Relaxed structures: Sr3ScIn12

One point defect at a time was put into Sr3ScIn12: In-on-Sr antisite (site 1 of 2); Sc-on-Sr antisite (site 2 of 2); Sr interstitial. The perfect cell has 32 atoms. Its lattice was held, and the atoms relaxed.

Sr3ScIn12 (P4/mmm), relaxed in r2SCAN:
{"group": "P4/mmm", "cell": {"a": 4.759, "c": 18.854}, "sites": [["In", "1c", 0.5, 0.5, 0], ["In", "1d", 0.5, 0.5, 0.5], ["In", "2h", 0.5, 0.5, 0.2508], ["In", "4i", 0, 0.5, 0.1297], ["In", "4i", 0, 0.5, 0.3882], ["Sc", "1b", 0, 0, 0.5], ["Sr", "1a", 0, 0, 0], ["Sr", "2g", 0, 0, 0.2614]]}

A neutral In-on-Sr antisite (site 1 of 2) in Sr3ScIn12 (P4/mmm), 32-atom cell, relaxed in r2SCAN:
{"group": "I4/mmm", "cell": {"a": 6.73, "c": 37.709}, "sites": [["In", "2a", 0, 0, 0], ["In", "4c", 0, 0.5, 0], ["In", "4d", 0, 0.5, 0.25], ["In", "8g", 0, 0.5, 0.1288], ["In", "16m", 0.2442, 0.2442, 0.0629], ["In", "16m", 0.2489, 0.2489, 0.3066], ["Sc", "4e", 0, 0, 0.2501], ["Sr", "2b", 0, 0, 0.5], ["Sr", "4e", 0, 0, 0.1298], ["Sr", "4e", 0, 0, 0.3715]]}

A neutral In-on-Sr antisite (site 1 of 2) in Sr3ScIn12 (P4/mmm), 32-atom cell, relaxed in PBEsol:
{"group": "I4/mmm", "cell": {"a": 6.646, "c": 37.226}, "sites": [["In", "2a", 0, 0, 0], ["In", "4c", 0, 0.5, 0], ["In", "4d", 0, 0.5, 0.25], ["In", "8g", 0, 0.5, 0.1287], ["In", "16m", 0.2453, 0.2453, 0.0632], ["In", "16m", 0.2494, 0.2494, 0.3069], ["Sc", "4e", 0, 0, 0.2502], ["Sr", "2b", 0, 0, 0.5], ["Sr", "4e", 0, 0, 0.1295], ["Sr", "4e", 0, 0, 0.3714]]}

A neutral Sc-on-Sr antisite (site 2 of 2) in Sr3ScIn12 (P4/mmm), 32-atom cell, relaxed in r2SCAN:
{"group": "I4mm", "cell": {"a": 6.73, "c": 37.709}, "sites": [["In", "4b", 0, 0.5, 0.1276], ["In", "4b", 0, 0.5, 0.2481], ["In", "4b", 0, 0.5, 0.3748], ["In", "4b", 0, 0.5, 0.4999], ["In", "8c", 0.2378, 0.2378, 0.0689], ["In", "8c", 0.2428, 0.2428, 0.4364], ["In", "8c", 0.243, 0.243, 0.1904], ["In", "8c", 0.2453, 0.2453, 0.8042], ["Sc", "2a", 0, 0, 0.1323], ["Sc", "2a", 0, 0, 0.2487], ["Sc", "2a", 0, 0, 0.7446], ["Sr", "2a", 0, 0, 0.0003], ["Sr", "2a", 0, 0, 0.3671], ["Sr", "2a", 0, 0, 0.5063], ["Sr", "2a", 0, 0, 0.6298], ["Sr", "2a", 0, 0, 0.8708]]}

A neutral Sc-on-Sr antisite (site 2 of 2) in Sr3ScIn12 (P4/mmm), 32-atom cell, relaxed in PBEsol:
{"group": "I4mm", "cell": {"a": 6.646, "c": 37.226}, "sites": [["In", "4b", 0, 0.5, 0.001], ["In", "4b", 0, 0.5, 0.1277], ["In", "4b", 0, 0.5, 0.2482], ["In", "4b", 0, 0.5, 0.3734], ["In", "8c", 0.2399, 0.2399, 0.0683], ["In", "8c", 0.2434, 0.2434, 0.1903], ["In", "8c", 0.2447, 0.2447, 0.4364], ["In", "8c", 0.2465, 0.2465, 0.805], ["Sc", "2a", 0, 0, 0.1315], ["Sc", "2a", 0, 0, 0.2487], ["Sc", "2a", 0, 0, 0.7452], ["Sr", "2a", 0, 0, 0.0005], ["Sr", "2a", 0, 0, 0.3681], ["Sr", "2a", 0, 0, 0.5054], ["Sr", "2a", 0, 0, 0.6296], ["Sr", "2a", 0, 0, 0.871]]}

A neutral Sr interstitial in Sr3ScIn12 (P4/mmm), 32-atom cell, relaxed in r2SCAN:
33
Lattice="-4.7587 4.7587 0 -4.7587 -4.7587 0 4.7587 0 18.8544" pbc="T T T"
Sr -4.782 -4.701 0.006
Sr -4.782 -0.067 0.006
In -2.361 -2.384 0.101
In -2.398 2.374 1.548
In -4.444 -2.384 2.522
In -2.421 -0.325 2.53
In -7.18 0.315 2.53
In -5.102 2.374 2.554
Sr -4.86 -0.021 4.902
Sr -0.102 0.011 4.902
In -2.512 2.374 4.902
In -2.471 -2.384 5.068
In -4.952 -2.384 7.226
In -7.263 -0.065 7.233
In -2.504 0.055 7.233
In -4.817 2.374 7.26
In -2.53 -2.384 9.175
Sc -4.914 -0.03 9.283
Sc -0.156 0.02 9.283
In -2.513 2.374 9.389
In -0.248 -2.384 11.283
In -2.558 -0.084 11.321
In 2.2 0.074 11.321
In -0.036 2.374 11.397
In -2.512 2.374 13.428
Sr -0.205 -0.148 13.632
Sr -4.963 0.138 13.632
In -2.675 -2.384 13.839
In -2.651 -0.088 15.996
In 2.108 0.078 15.996
Sr -0.56 2.374 16.155
In 0.311 -2.384 16.278
In -2.331 -2.384 17.622

A neutral Sr interstitial in Sr3ScIn12 (P4/mmm), 32-atom cell, relaxed in PBEsol:
33
Lattice="-4.6997 4.6997 0 -4.6997 -4.6997 0 4.6997 0 18.6132" pbc="T T T"
Sr -4.738 -4.64 0.004
Sr -4.738 -0.07 0.004
In -2.352 -2.355 0.061
In -2.413 2.345 1.436
In -4.448 -2.355 2.519
In -2.413 -0.295 2.518
In -7.113 0.285 2.518
In -5.049 2.345 2.53
In -2.46 2.345 4.733
Sr -4.8 -0.006 4.852
Sr -0.1 -0.004 4.852
In -2.452 -2.355 5.032
In -4.901 -2.355 7.129
In -7.171 -0.078 7.14
In -2.471 0.068 7.14
In -4.748 2.345 7.168
In -2.495 -2.355 9.059
Sc -4.848 -0.028 9.175
Sc -0.148 0.019 9.175
In -2.48 2.345 9.288
In -0.239 -2.355 11.163
In -2.516 -0.085 11.195
In 2.183 0.075 11.195
In -0.043 2.345 11.265
In -2.482 2.345 13.308
Sr -0.188 -0.123 13.467
Sr -4.888 0.113 13.467
In -2.591 -2.355 13.681
In -2.604 -0.026 15.803
In 2.095 0.016 15.803
In 0.282 -2.355 16.012
Sr -0.494 2.345 15.951
In -2.279 -2.355 17.33
